Trigonal GeSiP2 from first principles

This crystal was built from PbSiN2 (P3m1; itself made from GaN by substitution) by replacing Pb by Ge, then replacing N by P.

Structure relaxed by PBE+D3(BJ) in our DFT code. Also run on that structure: the hybrid HSE06 (VASP). Relaxed separately: the machine-learned potential PET-OMat-S+D3(BJ).

Computing times, on virtual CPUs of a shared Intel Xeon (Granite Rapids) server
Method | k-points | One run
PBE+D3(BJ) (our DFT code) | 10×10×4 | 25 s on 1 CPU
HSE06 (VASP) | 6×6×2 | not given
PET-OMat-S+D3(BJ) | n/a | under 1 s on 1 CPU
One run is the wall time to compute the 4-atom cell from scratch, at fixed geometry with those k-points, plus any analysis of its bands, orbitals and charges, which differs between methods.

A machine-learned potential finds that this structure, once disturbed, distorts and gains at least 26 meV per atom. The formation energy's elemental references include orthorhombic P.

Band gap (eV): PBE+D3(BJ) gives 0.96, HSE06 gives 1.61
Formation energy (eV/atom): PBE+D3(BJ) gives −0.052, PET-OMat-S+D3(BJ) gives −0.037
Volume per atom (Å³): PBE+D3(BJ) gives 22.76, PET-OMat-S+D3(BJ) gives 22.81
Harmonic-mean hole mass (m_e): PBE+D3(BJ) gives 0.48
Highest TO phonon at Γ (cm⁻¹): PBE+D3(BJ) gives 523, PET-OMat-S+D3(BJ) gives 507

In PBE+D3(BJ) the gap is indirect; the valence edge is mainly P p and Ge p.

At 0 K, PBE+D3(BJ) finds no imaginary vibration at the zone centre, though PET-OMat-S+D3(BJ) finds it unstable against strain.

data_GeSiP2
_symmetry_space_group_name_H-M 'P3m1'
_symmetry_Int_Tables_number 156
_cell_length_a 3.567
_cell_length_b 3.567
_cell_length_c 8.262
_cell_angle_alpha 90
_cell_angle_beta 90
_cell_angle_gamma 120
loop_
_atom_site_label
_atom_site_fract_x
_atom_site_fract_y
_atom_site_fract_z
P1 0.3333 0.6667 0.9252
P2 0 0 0.3166
Si1 0 0 0.0443
Ge1 0.3333 0.6667 0.464